Relaxed structures: Sn5Se6

Films of Sn5Se6 with (010) faces were cut to different thicknesses. Each has the bulk's composition, and bare surfaces. The in-plane lattice was held at the bulk's, and all atoms relaxed.

Sn5Se6 (C2/m), relaxed in PBEsol:
{"group": "C2/m", "cell": {"a": 7.102, "b": 12.289, "c": 7.142, "beta": 109.09}, "sites": [["Se", "4i", 0.2429, 0, 0.7426], ["Se", "8j", 0.2452, 0.1691, 0.247], ["Sn", "2a", 0, 0, 0], ["Sn", "4g", 0, 0.3321, 0], ["Sn", "4h", 0, 0.1636, 0.5]]}

The (010) surface of Sn5Se6 (C2/m), 6.1 Å film, relaxed in PBEsol:
11
Lattice="7.142 0 0 -2.3228 6.7113 0 0 0 17.1552" pbc="T T F"
Sn 0 0 6.605
Sn 2.41 3.356 6.608
Se 4.86 1.798 6.694
Se -0.041 4.913 6.694
Se 1.151 1.711 8.578
Sn -1.161 3.356 8.578
Se 3.668 5 8.578
Se 4.86 1.798 10.461
Sn 2.41 3.356 10.547
Se -0.041 4.913 10.461
Sn 0 0 10.55

The (010) surface of Sn5Se6 (C2/m), 6.1 Å film, relaxed in r2SCAN:
11
Lattice="7.2098 0.0089 0 -2.3364 6.7998 0 0 0 17.1552" pbc="T T F"
Sn 0 0 6.591
Sn 2.437 3.404 6.592
Se 4.927 1.853 6.708
Se -0.053 4.955 6.708
Se 1.14 1.755 8.578
Sn -1.168 3.4 8.578
Se 3.733 5.054 8.578
Se 4.927 1.853 10.447
Se -0.053 4.955 10.447
Sn 0 0 10.564
Sn 2.437 3.404 10.563

The (010) surface of Sn5Se6 (C2/m), 12.3 Å film, relaxed in PBEsol:
22
Lattice="7.142 0 0 -2.3228 6.7113 0 0 0 23.2995" pbc="T T F"
Sn 0 0 6.594
Sn 2.41 3.356 6.556
Se 4.733 1.612 6.861
Se 0.086 5.1 6.861
Sn -1.161 3.356 8.267
Se 1.126 1.773 8.446
Se 3.693 4.938 8.446
Sn 0 0 10.69
Se 4.8 1.748 10.658
Sn 2.41 3.356 10.742
Se 0.019 4.964 10.658
Sn 3.571 0 12.557
Se 1.18 1.608 12.642
Sn -1.161 3.356 12.609
Se 3.639 5.103 12.642
Se 4.854 1.583 14.854
Se -0.035 5.128 14.854
Sn 0 0 15.033
Se 1.248 1.744 16.438
Se 3.571 4.967 16.438
Sn 3.571 0 16.743
Sn -1.161 3.356 16.705

The (010) surface of Sn5Se6 (C2/m), 12.3 Å film, relaxed in r2SCAN:
22
Lattice="7.2098 0.0089 0 -2.3364 6.7998 0 0 0 23.2995" pbc="T T F"
Sn 0 0 6.326
Sn 2.437 3.404 6.301
Se 4.745 1.592 6.661
Se 0.129 5.217 6.661
Sn -1.168 3.4 7.831
Se 1.044 1.851 8.155
Se 3.829 4.958 8.155
Sn 0 0 10.675
Se 4.851 1.775 10.721
Se 0.022 5.034 10.721
Sn 2.437 3.404 10.777
Sn 3.605 0.004 12.523
Se 1.19 1.634 12.579
Sn -1.168 3.4 12.624
Se 3.683 5.175 12.579
Se 4.997 1.558 15.144
Se -0.124 5.251 15.144
Sn 0 0 15.468
Se 1.297 1.817 16.639
Se 3.576 4.992 16.639
Sn 3.605 0.004 16.999
Sn -1.168 3.4 16.973

The (010) surface of Sn5Se6 (C2/m), 18.4 Å film, relaxed in PBEsol:
33
Lattice="7.142 0 0 -2.3228 6.7113 0 0 0 29.4439" pbc="T T F"
Sn 0 0 6.591
Sn 2.41 3.356 6.554
Se 4.748 1.629 6.905
Se 0.071 5.082 6.905
Se 1.131 1.764 8.443
Sn -1.161 3.356 8.366
Se 3.688 4.947 8.443
Sn 0 0 10.679
Se 4.831 1.782 10.657
Sn 2.41 3.356 10.669
Se -0.012 4.93 10.657
Se 1.204 1.662 12.63
Se 3.615 5.049 12.63
Sn 3.571 0 12.683
Sn -1.161 3.356 12.659
Sn 0 0 14.722
Se 4.714 1.63 14.722
Se 0.105 5.081 14.722
Sn 3.571 0 16.761
Se 1.204 1.662 16.814
Sn -1.161 3.356 16.785
Se 3.615 5.049 16.814
Sn 0 0 18.765
Se 4.831 1.782 18.787
Sn 2.41 3.356 18.775
Se -0.012 4.93 18.787
Se 1.131 1.764 21.001
Se 3.688 4.947 21.001
Sn -1.161 3.356 21.078
Se 4.748 1.629 22.539
Se 0.071 5.082 22.539
Sn 0 0 22.853
Sn 2.41 3.356 22.889

The (010) surface of Sn5Se6 (C2/m), 18.4 Å film, relaxed in r2SCAN:
33
Lattice="7.2098 0.0089 0 -2.3364 6.7998 0 0 0 29.4439" pbc="T T F"
Sn 2.437 3.404 6.429
Sn 0 0 6.468
Se 4.811 1.676 6.811
Se 0.062 5.133 6.811
Sn -1.168 3.4 8.232
Se 1.117 1.815 8.305
Se 3.756 4.994 8.305
Sn 0 0 10.627
Se 4.905 1.853 10.63
Sn 2.437 3.404 10.637
Se -0.031 4.956 10.63
Se 1.21 1.67 12.577
Sn -1.168 3.4 12.612
Se 3.663 5.138 12.577
Sn 3.605 0.004 12.699
Sn 0 0 14.722
Se 4.753 1.64 14.722
Se 0.121 5.169 14.722
Sn 3.605 0.004 16.745
Sn -1.168 3.4 16.832
Se 1.21 1.67 16.867
Se 3.663 5.138 16.867
Sn 0 0 18.817
Se 4.905 1.853 18.814
Sn 2.437 3.404 18.807
Se -0.031 4.956 18.814
Se 1.117 1.815 21.138
Se 3.756 4.994 21.138
Sn -1.168 3.4 21.211
Se 4.811 1.676 22.633
Se 0.062 5.133 22.633
Sn 0 0 22.976
Sn 2.437 3.404 23.015
